Relaxed structures: Hf2ZrTiS8

In Hf2ZrTiS8, one S atom in 16 (site 8 of 8) was replaced by N or As. All runs used one cell of 24 atoms, in which the atoms and the lattice relaxed.

Hf2ZrTiS8 (P1), relaxed in r2SCAN+D3(BJ):
24
Lattice="-1.5652 3.593 6.0221 1.5652 3.5928 -6.022 -12.0448 -1.7963 0.0757" pbc="T T T"
Hf -4.854 1.796 -4.48
S -0.299 3.593 -4.297
S -3.695 3.593 -3.128
S -6.783 1.796 -2.852
S -10.179 1.796 -1.647
Zr -5.626 0 -1.467
Zr -5.626 3.593 -1.466
S -1.084 1.796 -1.419
S -1.084 5.389 -1.419
S -4.474 1.796 -0.075
S -4.474 5.389 -0.075
Hf 0 3.593 -0.003
S -7.574 0 0.184
S -7.574 3.593 0.184
S -10.963 0 1.497
Hf -6.419 1.797 1.542
S -10.963 3.593 1.497
S -1.865 3.593 1.725
S -5.26 3.593 2.894
Ti -12.825 0.001 3.084
Ti -12.825 3.594 3.084
S -8.348 1.797 3.17
S -11.744 1.796 4.375
Hf -1.566 3.593 6.019

Hf2ZrTiS8 (started in P1), relaxed in rVV10 (doubtful: it relaxed to a cell whose proportions differ from the given one's by over 8%):
{"group": "Cm", "cell": {"a": 24.037, "b": 3.63, "c": 6.287, "beta": 105.12}, "sites": [["Hf", "2a", 0.2497, 0, 0.2497], ["Hf", "2a", 0.4999, 0.5, 0.9996], ["S", "2a", 0.0599, 0, 0.7163], ["S", "2a", 0.0613, 0.5, 0.2384], ["S", "2a", 0.1861, 0.5, 0.0212], ["S", "2a", 0.1862, 0, 0.5183], ["S", "2a", 0.3135, 0.5, 0.4771], ["S", "2a", 0.3141, 0, 0.9837], ["S", "2a", 0.4386, 0, 0.7616], ["S", "2a", 0.4401, 0.5, 0.284], ["Ti", "2a", 0.0001, 0.5, 0.4996], ["Zr", "2a", 0.2503, 0.5, 0.7503]]}

Hf2ZrTiS8 (P1), relaxed in r2SCAN+D3(BJ)-ATM:
24
Lattice="-1.5668 3.5972 6.0292 1.5668 3.5971 -6.0292 -12.1171 -1.7986 0.0601" pbc="T T T"
Hf -4.888 1.798 -4.493
S -0.298 3.596 -4.303
S -3.73 3.597 -3.139
Ti 0.784 1.802 -3.015
S -6.818 1.798 -2.862
S -10.252 1.797 -1.666
Zr -5.662 0 -1.476
Zr -5.662 3.597 -1.476
S -1.083 1.798 -1.421
S -1.083 5.396 -1.421
S -4.511 1.798 -0.083
S -4.511 5.395 -0.083
Hf 0 0 -0.001
Hf 0 3.597 -0.001
S -7.609 0 0.178
S -7.609 3.597 0.178
S -11.035 0 1.481
Hf -6.455 1.799 1.536
S -11.035 3.597 1.481
S -1.865 3.596 1.727
S -5.297 3.597 2.89
Ti -0.783 1.803 3.014
S -8.385 1.798 3.167
S -11.818 1.797 4.363

N substituting for S (site 8 of 8) in Hf2ZrTiS8 (P1), 1 in 16, relaxed in r2SCAN+D3(BJ):
24
Lattice="-1.5349 3.5645 5.9837 1.5164 3.5652 -5.989 -11.8324 -1.7522 0.0527" pbc="T T T"
Hf 1.502 3.564 -5.985
Hf -4.876 1.793 -4.365
S -0.362 3.55 -4.275
S -3.596 3.619 -3.145
Ti 0.751 1.825 -2.977
N -6.072 1.791 -2.691
S -9.991 1.809 -1.666
Zr -5.617 0.128 -1.569
Zr -5.623 3.456 -1.571
S -1.113 1.783 -1.413
S -1.133 5.346 -1.407
S -4.376 1.795 -0.059
S -4.465 5.362 -0.13
Hf -0.016 3.567 -0.001
S -7.514 0.006 0.174
S -7.521 3.571 0.169
S -10.756 0.033 1.473
Hf -6.326 1.793 1.508
S -10.756 3.604 1.461
S -1.885 3.557 1.712
S -5.122 3.537 2.843
Ti -0.807 1.824 2.978
S -8.275 1.787 3.112
S -11.525 1.805 4.32

N substituting for S (site 8 of 8) in Hf2ZrTiS8 (P1), 1 in 16, relaxed in rVV10 (doubtful: it relaxed to a cell whose proportions differ from the given one's by over 8%):
24
Lattice="-1.5476 3.6038 6.0498 1.5287 3.6042 -6.0549 -11.8539 -1.7707 0.0724" pbc="T T T"
Hf -4.884 1.81 -4.404
S -0.37 3.573 -4.325
S -3.584 3.655 -3.167
Ti -11.081 0.129 -2.918
N -6.094 1.809 -2.708
S -9.977 1.812 -1.655
Zr -5.631 0.128 -1.575
Zr -5.636 3.492 -1.577
S -1.121 1.801 -1.436
S -1.148 5.403 -1.421
S -4.369 1.812 -0.051
S -4.461 5.419 -0.122
Hf -0.014 3.606 -0.001
Hf -0.03 7.2 -0.002
S -7.546 0.005 0.184
S -7.552 3.608 0.179
S -10.764 0.033 1.514
Hf -6.341 1.811 1.536
S -10.757 3.641 1.493
S -1.915 3.579 1.717
S -5.125 3.575 2.887
Ti -0.826 1.898 2.99
S -8.311 1.804 3.162
S -11.535 1.811 4.385

N substituting for S (site 8 of 8) in Hf2ZrTiS8 (P1), 1 in 16, relaxed in r2SCAN+D3(BJ)-ATM:
24
Lattice="-1.5366 3.5688 5.9914 1.5176 3.5696 -5.9968 -11.8992 -1.7536 0.0387" pbc="T T T"
Hf 1.502 3.569 -5.994
Hf -4.907 1.795 -4.377
S -0.362 3.555 -4.28
S -3.628 3.624 -3.157
Ti 0.75 1.828 -2.982
N -6.102 1.793 -2.701
S -10.059 1.813 -1.682
Zr -5.649 0.129 -1.578
Zr -5.655 3.46 -1.58
S -1.114 1.785 -1.414
S -1.134 5.353 -1.409
S -4.409 1.797 -0.066
S -4.499 5.368 -0.138
Hf -0.018 3.572 -0.001
S -7.547 0.006 0.168
S -7.554 3.576 0.163
S -10.825 3.609 1.448
S -10.825 0.035 1.459
Hf -6.36 1.795 1.503
S -1.887 3.561 1.714
S -5.156 3.541 2.839
Ti -0.808 1.828 2.982
S -8.309 1.789 3.11
S -11.594 1.808 4.311

As substituting for S (site 8 of 8) in Hf2ZrTiS8 (P1), 1 in 16, relaxed in r2SCAN+D3(BJ):
24
Lattice="-1.5337 3.5901 6.0341 1.5149 3.5925 -6.0404 -11.8936 -1.7649 0.0357" pbc="T T T"
S -0.343 3.579 -4.324
S -3.65 3.604 -3.154
Ti 0.726 1.861 -3.073
As -6.926 1.794 -2.887
S -10.025 1.821 -1.739
Zr -5.549 0.008 -1.472
Zr -5.565 3.595 -1.477
S -1.084 1.811 -1.418
S -1.085 5.377 -1.434
S -4.399 1.806 -0.084
S -4.403 5.392 -0.082
Hf -11.863 1.826 0.027
S -7.5 0.003 0.194
S -7.513 3.59 0.193
S -10.792 0.027 1.438
S -10.81 3.647 1.449
Hf -6.354 1.8 1.534
Hf -6.328 5.391 1.529
S -1.841 3.581 1.707
S -5.17 3.596 2.881
Ti -12.629 0.1 3.073
S -8.256 1.798 3.173
S -11.569 1.818 4.325
Hf -1.536 3.596 6.014

As substituting for S (site 8 of 8) in Hf2ZrTiS8 (P1), 1 in 16, relaxed in rVV10 (doubtful: it relaxed to a cell whose proportions differ from the given one's by over 8%):
24
Lattice="-1.547 3.6315 6.0994 1.5245 3.634 -6.1067 -11.9239 -1.7793 0.0509" pbc="T T T"
S -0.377 3.604 -4.396
Ti 0.694 1.923 -3.153
S -3.641 3.648 -3.177
As -6.97 1.813 -2.906
S -10.043 1.84 -1.754
Zr -5.551 0.01 -1.476
Zr -5.573 3.636 -1.482
S -1.098 5.439 -1.463
S -1.106 1.831 -1.432
S -4.393 1.829 -0.077
S -4.397 5.454 -0.076
Hf -11.895 1.845 0.04
S -7.528 0.002 0.207
S -7.544 3.633 0.205
S -10.808 0.031 1.46
S -10.839 3.698 1.485
Hf -6.373 1.822 1.56
Hf -6.34 5.454 1.555
S -1.863 3.613 1.726
S -5.17 3.638 2.924
Ti -12.643 0.149 3.16
S -8.291 1.82 3.223
S -11.576 1.829 4.403
Hf -1.554 3.64 6.074

As substituting for S (site 8 of 8) in Hf2ZrTiS8 (P1), 1 in 16, relaxed in r2SCAN+D3(BJ)-ATM:
24
Lattice="-1.5353 3.5952 6.0424 1.5167 3.5976 -6.0487 -11.9592 -1.7679 0.0225" pbc="T T T"
S -0.342 3.581 -4.332
S -3.683 3.61 -3.165
Ti 0.727 1.866 -3.079
As -6.959 1.798 -2.897
S -10.091 1.821 -1.755
Zr -5.582 0.009 -1.48
Zr -5.598 3.601 -1.485
S -1.082 1.811 -1.42
S -1.083 5.384 -1.436
S -4.433 1.809 -0.092
S -4.437 5.401 -0.09
Hf -11.929 1.825 0.013
S -7.532 0.004 0.19
S -7.545 3.596 0.188
S -10.858 0.024 1.425
S -10.876 3.65 1.436
Hf -6.387 1.804 1.53
Hf -6.361 5.4 1.525
S -1.84 3.584 1.71
S -5.204 3.602 2.879
Ti -12.694 0.102 3.065
S -8.289 1.802 3.172
S -11.634 1.817 4.318
Hf -1.536 3.599 6.023
